Relaxed structures: Ta5NbC6

One point defect at a time was put into Ta5NbC6: Nb vacancy; Ta-on-Nb antisite; Ta vacancy (site 2 of 3). The perfect cell has 48 atoms. Its lattice was held, and the atoms relaxed.

A neutral Nb vacancy in Ta5NbC6 (P-3m1), 48-atom cell, relaxed in r2SCAN:
{"group": "P-3m1", "cell": {"a": 6.31, "c": 15.494}, "sites": [["C", "2c", 0, 0, 0.2492], ["C", "2d", "1/3", "2/3", 0.0842], ["C", "2d", "1/3", "2/3", 0.5836], ["C", "6i", 0.0019, 0.501, 0.2497], ["C", "6i", 0.1674, 0.3349, 0.4168], ["C", "6i", 0.17, 0.3401, 0.9139], ["Nb", "3e", 0, 0.5, 0], ["Ta", "1b", 0, 0, 0.5], ["Ta", "2d", "1/3", "2/3", 0.3303], ["Ta", "2d", "1/3", "2/3", 0.8278], ["Ta", "3f", 0, 0.5, 0.5], ["Ta", "6i", 0.1629, 0.3259, 0.1618], ["Ta", "6i", 0.1656, 0.3313, 0.6655]]}

A neutral Nb vacancy in Ta5NbC6 (P-3m1), 48-atom cell, relaxed in PBEsol:
{"group": "P-3m1", "cell": {"a": 6.277, "c": 15.408}, "sites": [["C", "2c", 0, 0, 0.2491], ["C", "2d", "1/3", "2/3", 0.0838], ["C", "2d", "1/3", "2/3", 0.5837], ["C", "6i", 0.0015, 0.5007, 0.2494], ["C", "6i", 0.1673, 0.3347, 0.4166], ["C", "6i", 0.1692, 0.3384, 0.9149], ["Nb", "3e", 0, 0.5, 0], ["Ta", "1b", 0, 0, 0.5], ["Ta", "2d", "1/3", "2/3", 0.3308], ["Ta", "2d", "1/3", "2/3", 0.8292], ["Ta", "3f", 0, 0.5, 0.5], ["Ta", "6i", 0.1635, 0.327, 0.1624], ["Ta", "6i", 0.1659, 0.3318, 0.6661]]}

A neutral Ta-on-Nb antisite in Ta5NbC6 (P-3m1), 48-atom cell, relaxed in r2SCAN:
{"group": "P-3m1", "cell": {"a": 6.31, "c": 15.494}, "sites": [["C", "2c", 0, 0, 0.2503], ["C", "2d", "1/3", "2/3", 0.0851], ["C", "2d", "1/3", "2/3", 0.5832], ["C", "6i", 0.0003, 0.5001, 0.7499], ["C", "6i", 0.1654, 0.3308, 0.9155], ["C", "6i", 0.1666, 0.3331, 0.4167], ["Nb", "3e", 0, 0.5, 0], ["Ta", "1a", 0, 0, 0], ["Ta", "1b", 0, 0, 0.5], ["Ta", "2d", "1/3", "2/3", 0.3341], ["Ta", "2d", "1/3", "2/3", 0.8343], ["Ta", "3f", 0, 0.5, 0.5], ["Ta", "6i", 0.1669, 0.3339, 0.6663], ["Ta", "6i", 0.1671, 0.3341, 0.1668]]}

A neutral Ta-on-Nb antisite in Ta5NbC6 (P-3m1), 48-atom cell, relaxed in PBEsol:
{"group": "P-3m1", "cell": {"a": 6.277, "c": 15.408}, "sites": [["C", "2c", 0, 0, 0.2501], ["C", "2d", "1/3", "2/3", 0.0846], ["C", "2d", "1/3", "2/3", 0.5832], ["C", "6i", 0.0002, 0.5001, 0.75], ["C", "6i", 0.1657, 0.3314, 0.9158], ["C", "6i", 0.1666, 0.3332, 0.4167], ["Nb", "3e", 0, 0.5, 0], ["Ta", "1a", 0, 0, 0], ["Ta", "1b", 0, 0, 0.5], ["Ta", "2d", "1/3", "2/3", 0.3338], ["Ta", "2d", "1/3", "2/3", 0.8342], ["Ta", "3f", 0, 0.5, 0.5], ["Ta", "6i", 0.1669, 0.3337, 0.6664], ["Ta", "6i", 0.167, 0.334, 0.1667]]}

A neutral Ta vacancy (site 2 of 3) in Ta5NbC6 (P-3m1), 48-atom cell, relaxed in r2SCAN:
{"group": "P3m1", "cell": {"a": 6.31, "c": 15.494}, "sites": [["C", "1a", 0, 0, 0.4179], ["C", "1a", 0, 0, 0.9137], ["C", "1b", "1/3", "2/3", 0.2507], ["C", "1b", "1/3", "2/3", 0.7491], ["C", "1c", "2/3", "1/3", 0.0847], ["C", "1c", "2/3", "1/3", 0.5837], ["C", "3d", 0.0024, 0.5012, 0.9146], ["C", "3d", 0.1675, 0.3349, 0.0851], ["C", "3d", 0.1706, 0.3413, 0.5816], ["C", "3d", 0.3347, 0.1673, 0.2503], ["C", "3d", 0.3418, 0.1709, 0.7514], ["C", "3d", 0.5011, 0.0023, 0.4174], ["Nb", "1b", "1/3", "2/3", 0.9963], ["Nb", "3d", 0.3299, 0.165, 0.0007], ["Ta", "1a", 0, 0, 0.1666], ["Ta", "1b", "1/3", "2/3", 0.494], ["Ta", "1c", "2/3", "1/3", 0.337], ["Ta", "1c", "2/3", "1/3", 0.8393], ["Ta", "3d", 0.0007, 0.5003, 0.1665], ["Ta", "3d", 0.1627, 0.3254, 0.8283], ["Ta", "3d", 0.1657, 0.3315, 0.3331], ["Ta", "3d", 0.3254, 0.1627, 0.5049], ["Ta", "3d", 0.5, 0.0001, 0.6663]]}

A neutral Ta vacancy (site 2 of 3) in Ta5NbC6 (P-3m1), 48-atom cell, relaxed in PBEsol:
{"group": "P3m1", "cell": {"a": 6.277, "c": 15.408}, "sites": [["C", "1a", 0, 0, 0.4179], ["C", "1a", 0, 0, 0.9143], ["C", "1b", "1/3", "2/3", 0.2505], ["C", "1b", "1/3", "2/3", 0.7493], ["C", "1c", "2/3", "1/3", 0.0841], ["C", "1c", "2/3", "1/3", 0.5838], ["C", "3d", 0.0019, 0.501, 0.9149], ["C", "3d", 0.1673, 0.3347, 0.0845], ["C", "3d", 0.1697, 0.3395, 0.5823], ["C", "3d", 0.3346, 0.1673, 0.2502], ["C", "3d", 0.34, 0.17, 0.7509], ["C", "3d", 0.5009, 0.0018, 0.4175], ["Nb", "1b", "1/3", "2/3", 0.9972], ["Nb", "3d", 0.3309, 0.1655, 0.0003], ["Ta", "1a", 0, 0, 0.1665], ["Ta", "1b", "1/3", "2/3", 0.4952], ["Ta", "1c", "2/3", "1/3", 0.3363], ["Ta", "1c", "2/3", "1/3", 0.8382], ["Ta", "3d", 0.0002, 0.5001, 0.1665], ["Ta", "3d", 0.1633, 0.3267, 0.8292], ["Ta", "3d", 0.1659, 0.3317, 0.3333], ["Ta", "3d", 0.3265, 0.1633, 0.5042], ["Ta", "3d", 0.5, 0, 0.6665]]}
